Computed properties of Li2AcBSe4 (I-42m)

This crystal was built from Li2AcBS4 (I-42m) by replacing S by Se.

The geometry is from r2SCAN (590 eV cutoff) under symmetry constraints. Single-point runs followed with the hybrid HSE06. Values from PBEsol and the machine-learned potential PET-OMat-S+D3(BJ) follow a separate relaxation.

Computing times, on virtual CPUs of a shared AMD EPYC server
Method | k-points | One run
r2SCAN | 5×5×5 | 55 s on 1 CPU
PBEsol | 5×5×5 | 44 s on 1 CPU
r2SCAN+D3(BJ)-ATM | 5×5×5 | 32 s on 1 CPU
HSE06 | 3×3×3 | 93 s on 1 CPU
PET-OMat-S+D3(BJ) | n/a | under 1 s on 1 CPU
One run is the wall time to compute the 8-atom cell from scratch, at fixed geometry with those k-points, plus any analysis of its bands, orbitals and charges, which differs between methods.

Spin-orbit coupling is left out of the properties listed below, though the crystal holds Ac.

data_Li2AcBSe4
_symmetry_space_group_name_H-M 'I-42m'
_symmetry_Int_Tables_number 121
_cell_length_a 6.698
_cell_length_b 6.698
_cell_length_c 7.808
_cell_angle_alpha 90
_cell_angle_beta 90
_cell_angle_gamma 90
loop_
_atom_site_label
_atom_site_fract_x
_atom_site_fract_y
_atom_site_fract_z
Li1 0 0.5 0.25
B1 0 0 0.5
Se1 0.1815 0.1815 0.3499
Ac1 0 0 0

Li has 4 Se at 2.58 Å; Ac has 8 Se at 3.23 to 3.24 Å; B has 4 Se at 2.08 Å.

At 0 K, r2SCAN finds no imaginary vibration at the zone centre.

Property | Method and value
Band gap (eV) | r2SCAN gives 1.76, HSE06 gives 2.18, PBEsol gives 1.26
Formation energy (eV/atom) | r2SCAN gives −1.346, PBEsol gives −1.162, PET-OMat-S+D3(BJ) gives −1.161
Volume per atom (Å³) | r2SCAN gives 21.89, PBEsol gives 21.14, PET-OMat-S+D3(BJ) gives 20.73
Mean static permittivity | r2SCAN gives 11.3
Bulk modulus (GPa) | PBEsol gives 56, PET-OMat-S+D3(BJ) gives 60
Harmonic-mean electron mass (m_e) | r2SCAN gives 0.404, PBEsol gives 0.405
Harmonic-mean hole mass (m_e) | r2SCAN gives 0.63, PBEsol gives 0.57

In r2SCAN the gap is direct; the valence edge is mainly Se p; the conduction edge is mainly Ac d and B s.